Relaxed structures: SnGe2Si3N8

In SnGe2Si3N8, one N atom in 16 (next to 1 Ge and 3 Si) was replaced by O, P or As. All runs used one cell of 28 atoms, in which the atoms and the lattice relaxed.

SnGe2Si3N8 (R-3m), relaxed in HSE06:
{"group": "R-3m", "cell": {"a": 5.689, "c": 14.237}, "sites": [["Ge", "6c", 0, 0, 0.3798], ["N", "6c", 0, 0, 0.241], ["N", "18h", 0.0174, 0.5087, 0.7623], ["Si", "9d", 0, 0.5, 0.5], ["Sn", "3a", 0, 0, 0]]}

O substituting for N (next to 1 Ge and 3 Si) in SnGe2Si3N8 (R-3m), 1 in 16, spin-polarized, relaxed in r2SCAN (doubtful: the result may have an error that comes from the set-up or the analysis):
28
Lattice="-2.8451 4.9279 0 5.6902 0 0 0 -3.2853 -9.7804" pbc="T T T"
Ge 0 0 -9.15
N 0 -1.708 -8.417
N 2.845 -1.643 -8.431
N -1.479 0.854 -8.417
N 1.479 0.854 -8.417
Si 1.433 -2.458 -7.418
Si 4.257 -2.458 -7.418
Si 2.845 -0.013 -7.418
O 2.845 1.643 -6.598
N 1.505 -0.869 -6.308
N 4.185 -0.869 -6.308
N 0 1.738 -6.308
Ge 0 0 -5.576
Sn 0 3.285 -4.872
Ge 2.845 1.643 -3.979
N 0 0 -3.484
N 2.845 -0.127 -3.389
N -1.312 2.528 -3.389
N 1.312 2.528 -3.389
Si 0 1.655 -2.405
Si -1.411 4.1 -2.405
Si 1.411 4.1 -2.405
N 1.347 0.778 -1.378
N 4.343 0.778 -1.378
N 2.845 3.373 -1.378
N 0 3.285 -1.306
Ge 2.845 1.643 -0.69
Sn 0 0 -0.004

O substituting for N (next to 1 Ge and 3 Si) in SnGe2Si3N8 (R-3m), 1 in 16, spin-polarized, relaxed in PBEsol (doubtful: the result may have an error that comes from the set-up or the analysis):
28
Lattice="-2.8487 4.9341 0 5.6974 0 0 0 -3.2894 -9.7833" pbc="T T T"
Ge 0 0 -9.149
N 0 -1.714 -8.407
N 2.849 -1.645 -8.434
N -1.484 0.857 -8.407
N 1.484 0.857 -8.407
Si 1.439 -2.459 -7.415
Si 4.259 -2.459 -7.415
Si 2.849 -0.016 -7.415
O 2.849 1.645 -6.56
N 1.507 -0.87 -6.314
N 4.191 -0.87 -6.314
N 0 1.74 -6.314
Ge 0 0 -5.573
Sn 0 3.289 -4.878
Ge 2.849 1.645 -4.002
N 0 0 -3.482
N 2.849 -0.125 -3.398
N -1.316 2.53 -3.398
N 1.316 2.53 -3.398
Si 0 1.654 -2.41
Si -1.416 4.107 -2.41
Si 1.416 4.107 -2.41
N 1.349 0.779 -1.385
N 4.349 0.779 -1.385
N 2.849 3.377 -1.385
N 0 3.289 -1.314
Ge 2.849 1.645 -0.69
Sn 0 0 -0.003

P substituting for N (next to 1 Ge and 3 Si) in SnGe2Si3N8 (R-3m), 1 in 16, relaxed in r2SCAN:
28
Lattice="-2.8894 5.0047 0 5.7789 0 0 0 -3.3364 -9.7475" pbc="T T T"
Ge 0 0 -9.115
N 2.889 -1.668 -8.452
N 0 -1.748 -8.41
N -1.513 0.874 -8.41
N 1.513 0.874 -8.41
Si 1.503 -2.469 -7.402
Si 4.276 -2.469 -7.402
Si 2.889 -0.067 -7.402
N 1.543 -0.891 -6.338
N 4.235 -0.891 -6.338
N 0 1.782 -6.338
P 2.889 1.668 -6.056
Ge 0 0 -5.649
Sn 2.889 -1.668 -4.895
Ge 2.889 1.668 -3.856
N 0 0 -3.496
N 2.889 -0.139 -3.396
N -1.324 2.572 -3.396
N 1.324 2.572 -3.396
Si 0 1.684 -2.407
Si -1.431 4.163 -2.407
Si 1.431 4.163 -2.407
N 1.368 0.79 -1.394
N 4.411 0.79 -1.394
N 2.889 3.426 -1.394
N 0 3.336 -1.314
Ge 2.889 1.668 -0.703
Sn 0 0 -0.012

P substituting for N (next to 1 Ge and 3 Si) in SnGe2Si3N8 (R-3m), 1 in 16, relaxed in PBEsol:
28
Lattice="-2.8914 5.008 0 5.7827 0 0 0 -3.3387 -9.7599" pbc="T T T"
Ge 0 0 -9.127
N 2.891 -1.669 -8.469
N 0 -1.75 -8.414
N -1.516 0.875 -8.414
N 1.516 0.875 -8.414
Si 1.502 -2.471 -7.413
Si 4.28 -2.471 -7.413
Si 2.891 -0.065 -7.413
N 1.545 -0.892 -6.353
N 4.238 -0.892 -6.353
N 0 1.784 -6.353
P 2.891 1.669 -6.053
Ge 0 0 -5.652
Sn 2.891 -1.669 -4.905
Ge 2.891 1.669 -3.852
N 0 0 -3.502
N 2.891 -0.142 -3.398
N -1.323 2.575 -3.398
N 1.323 2.575 -3.398
Si 0 1.685 -2.411
Si -1.432 4.165 -2.411
Si 1.432 4.165 -2.411
N 1.369 0.79 -1.401
N 4.414 0.79 -1.401
N 2.891 3.428 -1.401
N 0 3.339 -1.314
Ge 2.891 1.669 -0.704
Sn 0 0 -0.013

P substituting for N (next to 1 Ge and 3 Si) in SnGe2Si3N8 (R-3m), 1 in 16, relaxed in HSE06:
28
Lattice="-2.8802 4.9887 0 5.7605 0 0 0 -3.3258 -9.7108" pbc="T T T"
Ge 0 0 -9.079
N 0 -1.742 -8.378
N 2.88 -1.663 -8.428
N -1.509 0.871 -8.378
N 1.509 0.871 -8.378
Si 1.499 -2.46 -7.374
Si 4.261 -2.46 -7.374
Si 2.88 -0.068 -7.374
N 1.538 -0.888 -6.313
N 4.223 -0.888 -6.313
N 0 1.776 -6.313
P 2.88 1.663 -6.033
Ge 0 0 -5.62
Sn 2.88 -1.663 -4.878
Ge 2.88 1.663 -3.834
N 0 0 -3.497
N 2.88 -0.14 -3.384
N -1.319 2.564 -3.384
N 1.319 2.564 -3.384
Si 0 1.679 -2.399
Si -1.426 4.149 -2.399
Si 1.426 4.149 -2.399
N 1.363 0.787 -1.39
N 4.397 0.787 -1.39
N 2.88 3.415 -1.39
N 0 3.326 -1.305
Ge 2.88 1.663 -0.699
Sn 0 0 -0.012

As substituting for N (next to 1 Ge and 3 Si) in SnGe2Si3N8 (R-3m), 1 in 16, relaxed in r2SCAN:
28
Lattice="-2.8962 5.0163 0 5.7923 0 0 0 -3.3442 -9.809" pbc="T T T"
Ge 0 0 -9.181
N 0 -1.753 -8.472
N 2.896 -1.672 -8.522
N -1.518 0.877 -8.472
N 1.518 0.877 -8.472
Si 1.516 -2.469 -7.472
Si 4.277 -2.469 -7.472
Si 2.896 -0.078 -7.472
N 1.555 -0.898 -6.404
N 4.237 -0.898 -6.404
N 0 1.796 -6.404
As 2.896 1.672 -6.04
Ge 0 0 -5.724
Sn 2.896 -1.672 -4.932
Ge 2.896 1.672 -3.807
N 0 0 -3.495
N 2.896 -0.15 -3.399
N -1.318 2.583 -3.399
N 1.318 2.583 -3.399
Si 0 1.69 -2.415
Si -1.432 4.171 -2.415
Si 1.432 4.171 -2.415
N 1.372 0.792 -1.398
N 4.42 0.792 -1.398
N 2.896 3.432 -1.398
N 0 3.344 -1.311
Ge 2.896 1.672 -0.709
Sn 0 0 -0.017

As substituting for N (next to 1 Ge and 3 Si) in SnGe2Si3N8 (R-3m), 1 in 16, relaxed in PBEsol:
28
Lattice="-2.8978 5.0191 0 5.7955 0 0 0 -3.3461 -9.8268" pbc="T T T"
Ge 0 0 -9.199
N 0 -1.756 -8.481
N 2.898 -1.673 -8.544
N -1.521 0.878 -8.481
N 1.521 0.878 -8.481
Si 1.515 -2.472 -7.489
Si 4.281 -2.472 -7.489
Si 2.898 -0.076 -7.489
N 1.557 -0.899 -6.423
N 4.238 -0.899 -6.423
N 0 1.798 -6.423
As 2.898 1.673 -6.037
Ge 0 0 -5.728
Sn 2.898 -1.673 -4.946
Ge 2.898 1.673 -3.798
N 0 0 -3.5
N 2.898 -0.154 -3.403
N -1.316 2.586 -3.403
N 1.316 2.586 -3.403
Si 0 1.691 -2.42
Si -1.434 4.174 -2.42
Si 1.434 4.174 -2.42
N 1.373 0.793 -1.407
N 4.423 0.793 -1.407
N 2.898 3.434 -1.407
N 0 3.346 -1.311
Ge 2.898 1.673 -0.709
Sn 0 0 -0.019

As substituting for N (next to 1 Ge and 3 Si) in SnGe2Si3N8 (R-3m), 1 in 16, relaxed in HSE06:
28
Lattice="-2.8874 5.0011 0 5.7748 0 0 0 -3.3341 -9.7692" pbc="T T T"
Ge 0 0 -9.141
N 2.887 -1.667 -8.495
N 0 -1.748 -8.438
N -1.514 0.874 -8.438
N 1.514 0.874 -8.438
Si 1.511 -2.461 -7.441
Si 4.263 -2.461 -7.441
Si 2.887 -0.078 -7.441
N 1.549 -0.894 -6.374
N 4.226 -0.894 -6.374
N 0 1.789 -6.374
As 2.887 1.667 -6.014
Ge 0 0 -5.685
Sn 2.887 -1.667 -4.914
Ge 2.887 1.667 -3.783
N 0 0 -3.504
N 2.887 -0.15 -3.386
N -1.314 2.576 -3.386
N 1.314 2.576 -3.386
Si 0 1.686 -2.407
Si -1.427 4.158 -2.407
Si 1.427 4.158 -2.407
N 1.367 0.789 -1.396
N 4.408 0.789 -1.396
N 2.887 3.423 -1.396
N 0 3.334 -1.302
Ge 2.887 1.667 -0.705
Sn 0 0 -0.017
